Relaxed structures: Ca2PtNiN

In Ca2PtNiN, one Pt atom in 6 was replaced by Pd, Sn or Pb. All runs used one cell of 30 atoms, in which the atoms and the lattice relaxed.

Ca2PtNiN (P4/mmm), relaxed in SG4 (VASP):
{"group": "P4/mmm", "cell": {"a": 4.93, "c": 3.491}, "sites": [["Ca", "2e", 0, 0.5, 0.5], ["N", "1b", 0, 0, 0.5], ["Ni", "1a", 0, 0, 0], ["Pt", "1c", 0.5, 0.5, 0]]}

Ca2PtNiN (P4/mmm), relaxed in r2SCAN+SOC (our DFT code):
{"group": "P4/mmm", "cell": {"a": 4.971, "c": 3.499}, "sites": [["Ca", "2e", 0, 0.5, 0.5], ["N", "1b", 0, 0, 0.5], ["Ni", "1a", 0, 0, 0], ["Pt", "1c", 0.5, 0.5, 0]]}

Ca2PtNiN (P4/mmm), relaxed in HSE06 (our DFT code):
{"group": "P4/mmm", "cell": {"a": 5.001, "c": 3.499}, "sites": [["Ca", "2e", 0, 0.5, 0.5], ["N", "1b", 0, 0, 0.5], ["Ni", "1a", 0, 0, 0], ["Pt", "1c", 0.5, 0.5, 0]]}

Pd substituting for Pt in Ca2PtNiN (P4/mmm), 1 in 6, relaxed in r2SCAN (our DFT code):
{"group": "I4/mmm", "cell": {"a": 7.031, "c": 21.034}, "sites": [["Ca", "8f", 0.25, 0.25, 0.25], ["Ca", "16m", 0.2482, 0.2482, 0.4161], ["N", "4d", 0, 0.5, 0.25], ["N", "8g", 0, 0.5, 0.0834], ["Ni", "4c", 0, 0.5, 0], ["Ni", "8g", 0, 0.5, 0.1667], ["Pd", "2a", 0, 0, 0], ["Pt", "2b", 0, 0, 0.5], ["Pt", "4e", 0, 0, 0.1651], ["Pt", "4e", 0, 0, 0.3323]]}

Pd substituting for Pt in Ca2PtNiN (P4/mmm), 1 in 6, relaxed in PBEsol (our DFT code):
{"group": "I4/mmm", "cell": {"a": 6.966, "c": 20.936}, "sites": [["Ca", "8f", 0.25, 0.25, 0.25], ["Ca", "16m", 0.2483, 0.2483, 0.4161], ["N", "4d", 0, 0.5, 0.25], ["N", "8g", 0, 0.5, 0.0833], ["Ni", "4c", 0, 0.5, 0], ["Ni", "8g", 0, 0.5, 0.1667], ["Pd", "2a", 0, 0, 0], ["Pt", "2b", 0, 0, 0.5], ["Pt", "4e", 0, 0, 0.1655], ["Pt", "4e", 0, 0, 0.3324]]}

Pd substituting for Pt in Ca2PtNiN (P4/mmm), 1 in 6, relaxed in SG4 (VASP):
{"group": "I4/mmm", "cell": {"a": 6.978, "c": 20.96}, "sites": [["Ca", "8f", 0.25, 0.25, 0.25], ["Ca", "16m", 0.2483, 0.2483, 0.4161], ["N", "4d", 0, 0.5, 0.25], ["N", "8g", 0, 0.5, 0.0834], ["Ni", "4c", 0, 0.5, 0], ["Ni", "8g", 0, 0.5, 0.1667], ["Pd", "2a", 0, 0, 0], ["Pt", "2b", 0, 0, 0.5], ["Pt", "4e", 0, 0, 0.1656], ["Pt", "4e", 0, 0, 0.3323]]}

Pd substituting for Pt in Ca2PtNiN (P4/mmm), 1 in 6, relaxed in r2SCAN+SOC (our DFT code):
{"group": "I4/mmm", "cell": {"a": 7.035, "c": 21.01}, "sites": [["Ca", "8f", 0.25, 0.25, 0.25], ["Ca", "16m", 0.2482, 0.2482, 0.4161], ["N", "4d", 0, 0.5, 0.25], ["N", "8g", 0, 0.5, 0.0833], ["Ni", "4c", 0, 0.5, 0], ["Ni", "8g", 0, 0.5, 0.1667], ["Pd", "2a", 0, 0, 0], ["Pt", "2b", 0, 0, 0.5], ["Pt", "4e", 0, 0, 0.1653], ["Pt", "4e", 0, 0, 0.3322]]}

Pd substituting for Pt in Ca2PtNiN (P4/mmm), 1 in 6, relaxed in HSE06 (our DFT code):
{"group": "I4/mmm", "cell": {"a": 7.077, "c": 21.016}, "sites": [["Ca", "8f", 0.25, 0.25, 0.25], ["Ca", "16m", 0.2475, 0.2475, 0.416], ["N", "4d", 0, 0.5, 0.25], ["N", "8g", 0, 0.5, 0.0834], ["Ni", "4c", 0, 0.5, 0], ["Ni", "8g", 0, 0.5, 0.1668], ["Pd", "2a", 0, 0, 0], ["Pt", "2b", 0, 0, 0.5], ["Pt", "4e", 0, 0, 0.1645], ["Pt", "4e", 0, 0, 0.3315]]}

Sn substituting for Pt in Ca2PtNiN (P4/mmm), 1 in 6, relaxed in r2SCAN (our DFT code):
{"group": "I4/mmm", "cell": {"a": 7.086, "c": 21.067}, "sites": [["Ca", "8f", 0.25, 0.25, 0.25], ["Ca", "16m", 0.2417, 0.2417, 0.4142], ["N", "4d", 0, 0.5, 0.25], ["N", "8g", 0, 0.5, 0.084], ["Ni", "4c", 0, 0.5, 0], ["Ni", "8g", 0, 0.5, 0.1671], ["Pt", "2b", 0, 0, 0.5], ["Pt", "4e", 0, 0, 0.1642], ["Pt", "4e", 0, 0, 0.3278], ["Sn", "2a", 0, 0, 0]]}

Sn substituting for Pt in Ca2PtNiN (P4/mmm), 1 in 6, relaxed in PBEsol (our DFT code):
{"group": "I4/mmm", "cell": {"a": 7.013, "c": 20.984}, "sites": [["Ca", "8f", 0.25, 0.25, 0.25], ["Ca", "16m", 0.2413, 0.2413, 0.4139], ["N", "4d", 0, 0.5, 0.25], ["N", "8g", 0, 0.5, 0.0839], ["Ni", "4c", 0, 0.5, 0], ["Ni", "8g", 0, 0.5, 0.1671], ["Pt", "2b", 0, 0, 0.5], ["Pt", "4e", 0, 0, 0.1637], ["Pt", "4e", 0, 0, 0.3279], ["Sn", "2a", 0, 0, 0]]}

Sn substituting for Pt in Ca2PtNiN (P4/mmm), 1 in 6, relaxed in SG4 (VASP):
{"group": "I4/mmm", "cell": {"a": 7.024, "c": 21.009}, "sites": [["Ca", "8f", 0.25, 0.25, 0.25], ["Ca", "16m", 0.2414, 0.2414, 0.414], ["N", "4d", 0, 0.5, 0.25], ["N", "8g", 0, 0.5, 0.084], ["Ni", "4c", 0, 0.5, 0], ["Ni", "8g", 0, 0.5, 0.1671], ["Pt", "2b", 0, 0, 0.5], ["Pt", "4e", 0, 0, 0.1639], ["Pt", "4e", 0, 0, 0.3279], ["Sn", "2a", 0, 0, 0]]}

Sn substituting for Pt in Ca2PtNiN (P4/mmm), 1 in 6, relaxed in r2SCAN+SOC (our DFT code):
{"group": "I4/mmm", "cell": {"a": 7.091, "c": 21.038}, "sites": [["Ca", "8f", 0.25, 0.25, 0.25], ["Ca", "16m", 0.2417, 0.2417, 0.4141], ["N", "4d", 0, 0.5, 0.25], ["N", "8g", 0, 0.5, 0.084], ["Ni", "4c", 0, 0.5, 0], ["Ni", "8g", 0, 0.5, 0.1671], ["Pt", "2b", 0, 0, 0.5], ["Pt", "4e", 0, 0, 0.1649], ["Pt", "4e", 0, 0, 0.3276], ["Sn", "2a", 0, 0, 0]]}

Sn substituting for Pt in Ca2PtNiN (P4/mmm), 1 in 6, relaxed in HSE06 (our DFT code):
{"group": "I4/mmm", "cell": {"a": 7.119, "c": 21.073}, "sites": [["Ca", "8f", 0.25, 0.25, 0.25], ["Ca", "16m", 0.2414, 0.2414, 0.4143], ["N", "4d", 0, 0.5, 0.25], ["N", "8g", 0, 0.5, 0.0844], ["Ni", "4c", 0, 0.5, 0], ["Ni", "8g", 0, 0.5, 0.1673], ["Pt", "2b", 0, 0, 0.5], ["Pt", "4e", 0, 0, 0.1635], ["Pt", "4e", 0, 0, 0.327], ["Sn", "2a", 0, 0, 0]]}

Pb substituting for Pt in Ca2PtNiN (P4/mmm), 1 in 6, relaxed in r2SCAN (our DFT code):
{"group": "I4/mmm", "cell": {"a": 7.086, "c": 21.102}, "sites": [["Ca", "8f", 0.25, 0.25, 0.25], ["Ca", "16m", 0.2407, 0.2407, 0.4136], ["N", "4d", 0, 0.5, 0.25], ["N", "8g", 0, 0.5, 0.0841], ["Ni", "4c", 0, 0.5, 0], ["Ni", "8g", 0, 0.5, 0.1672], ["Pb", "2a", 0, 0, 0], ["Pt", "2b", 0, 0, 0.5], ["Pt", "4e", 0, 0, 0.1653], ["Pt", "4e", 0, 0, 0.3274]]}

Pb substituting for Pt in Ca2PtNiN (P4/mmm), 1 in 6, relaxed in PBEsol (our DFT code):
{"group": "I4/mmm", "cell": {"a": 7.016, "c": 21.014}, "sites": [["Ca", "8f", 0.25, 0.25, 0.25], ["Ca", "16m", 0.2403, 0.2403, 0.4134], ["N", "4d", 0, 0.5, 0.25], ["N", "8g", 0, 0.5, 0.084], ["Ni", "4c", 0, 0.5, 0], ["Ni", "8g", 0, 0.5, 0.1672], ["Pb", "2a", 0, 0, 0], ["Pt", "2b", 0, 0, 0.5], ["Pt", "4e", 0, 0, 0.1649], ["Pt", "4e", 0, 0, 0.3274]]}

Pb substituting for Pt in Ca2PtNiN (P4/mmm), 1 in 6, relaxed in SG4 (VASP):
{"group": "I4/mmm", "cell": {"a": 7.027, "c": 21.041}, "sites": [["Ca", "8f", 0.25, 0.25, 0.25], ["Ca", "16m", 0.2404, 0.2404, 0.4133], ["N", "4d", 0, 0.5, 0.25], ["N", "8g", 0, 0.5, 0.084], ["Ni", "4c", 0, 0.5, 0], ["Ni", "8g", 0, 0.5, 0.1672], ["Pb", "2a", 0, 0, 0], ["Pt", "2b", 0, 0, 0.5], ["Pt", "4e", 0, 0, 0.1651], ["Pt", "4e", 0, 0, 0.3273]]}

Pb substituting for Pt in Ca2PtNiN (P4/mmm), 1 in 6, relaxed in r2SCAN+SOC (our DFT code):
{"group": "I4/mmm", "cell": {"a": 7.089, "c": 21.078}, "sites": [["Ca", "8f", 0.25, 0.25, 0.25], ["Ca", "16m", 0.241, 0.241, 0.4136], ["N", "4d", 0, 0.5, 0.25], ["N", "8g", 0, 0.5, 0.0839], ["Ni", "4c", 0, 0.5, 0], ["Ni", "8g", 0, 0.5, 0.1672], ["Pb", "2a", 0, 0, 0], ["Pt", "2b", 0, 0, 0.5], ["Pt", "4e", 0, 0, 0.1669], ["Pt", "4e", 0, 0, 0.3274]]}

Pb substituting for Pt in Ca2PtNiN (P4/mmm), 1 in 6, relaxed in HSE06 (our DFT code):
{"group": "I4/mmm", "cell": {"a": 7.115, "c": 21.137}, "sites": [["Ca", "8f", 0.25, 0.25, 0.25], ["Ca", "16m", 0.2401, 0.2401, 0.4135], ["N", "4d", 0, 0.5, 0.25], ["N", "8g", 0, 0.5, 0.0845], ["Ni", "4c", 0, 0.5, 0], ["Ni", "8g", 0, 0.5, 0.1674], ["Pb", "2a", 0, 0, 0], ["Pt", "2b", 0, 0, 0.5], ["Pt", "4e", 0, 0, 0.1648], ["Pt", "4e", 0, 0, 0.3265]]}
